Computed properties of BeCdGeO4 (I-4)

The starting structure is a calculated one from the Alexandria database (agm005055953).

Method
Structure relaxed by HSE06 in the program VASP. Also run on that structure: G0W0@r2SCAN (VASP). Relaxed separately: r2SCAN (VASP).

Computing times, on virtual CPUs of a shared Intel Xeon server
Method | k-points | One run
HSE06 (VASP) | 3×3×3 | 7.7 min on 1 CPU
r2SCAN (VASP) | 7×7×7 | 2.8 min on 1 CPU
r2SCAN+D3(BJ) (VASP) | 7×7×7 | 2.1 min on 2 CPUs
TM (VASP) | 7×7×7 | 3.3 min on 1 CPU
DD-RSH-CAM (VASP) | 4×4×4 | 7.2 min on 8 CPUs
G0W0@r2SCAN (VASP) | 4×4×4 | 23 min on 16 CPUs
evGW0@r2SCAN (VASP) | 4×4×4 | 31 min on 16 CPUs
RPA@r2SCAN (VASP) | n/a | 56 min on 16 CPUs
G0W0+BSE (VASP) | 6×6×6 | 12 min on 16 CPUs
One run is the wall time to compute the 7-atom cell from scratch, at fixed geometry with those k-points, plus any analysis of its bands, orbitals and charges, which differs between methods. One run of DD-RSH-CAM (VASP) leaves out the run for its permittivity. Semilocal runs correct the energies, forces and stresses of HSE06 (VASP) for a coarse k-mesh, and a single run's time leaves them out. The time of a method with +BSE in its name includes its semilocal bands and screening, but not the run whose gap it borrows. The RPA's time for a cell covers about twenty starts of its program, on the primitive cell and several k-meshes, which count as one run.

The G0W0@r2SCAN gap is rough, as its basis and k-mesh aren't fully converged. The HSE06 k-mesh is coarse, which can put its gap about 0.05 eV off.

Structure
Tetragonal, I-4 (No. 82), with a = 4.809 Å, c = 7.339 Å
Be 2d (1/2, 0, 1/4)
O 8g (0.344, 0.238, 0.130)
Ge 2b (0, 0, 1/2)
Cd 2a (0, 0, 0)

Be has 4 O at 1.62 Å; Cd has 4 O at 2.23 Å; Ge has 4 O at 1.75 Å.

Properties
Band gap (eV): HSE06 gives 4.27, G0W0@r2SCAN gives 4.78, r2SCAN gives 3.08
Formation energy (eV/atom): HSE06 gives −1.945, r2SCAN gives −2.042
Volume per atom (Å³): HSE06 gives 12.12, r2SCAN gives 12.08
Bulk modulus (GPa): HSE06 gives 109, r2SCAN gives 108
Harmonic-mean electron mass (m_e): HSE06 gives 0.350, r2SCAN gives 0.332
Harmonic-mean hole mass (m_e): HSE06 gives 1.74, r2SCAN gives 1.89

In HSE06 the gap is indirect; the conduction edge is mainly Cd s and O s. The self-consistent evGW0@r2SCAN in the program VASP gives a band gap of 4.99 eV. Excitons were added by the Bethe-Salpeter equation (G0W0+BSE, in VASP), on r2SCAN bands moved rigidly to the gap of G0W0@r2SCAN. The equation's k-mesh and limited bands can put its refractive index 5% off, or 10% near the absorption edge. Too narrow a borrowed gap puts the excitons too low by as much, and an index too high. In G0W0+BSE, the mean refractive index at 589 nm is 1.86.

Stability
At 0 K, PBEsol in the program VASP finds no imaginary vibration at the zone centre. The RPA's numerical error is about 5 meV per atom in a crystal with a clear gap and 15 in one without, or at times three times that, so it doesn't resolve smaller differences. In RPA@r2SCAN (VASP), at the HSE06 geometry, this crystal's formation energy from the elements is −2.075 eV/atom.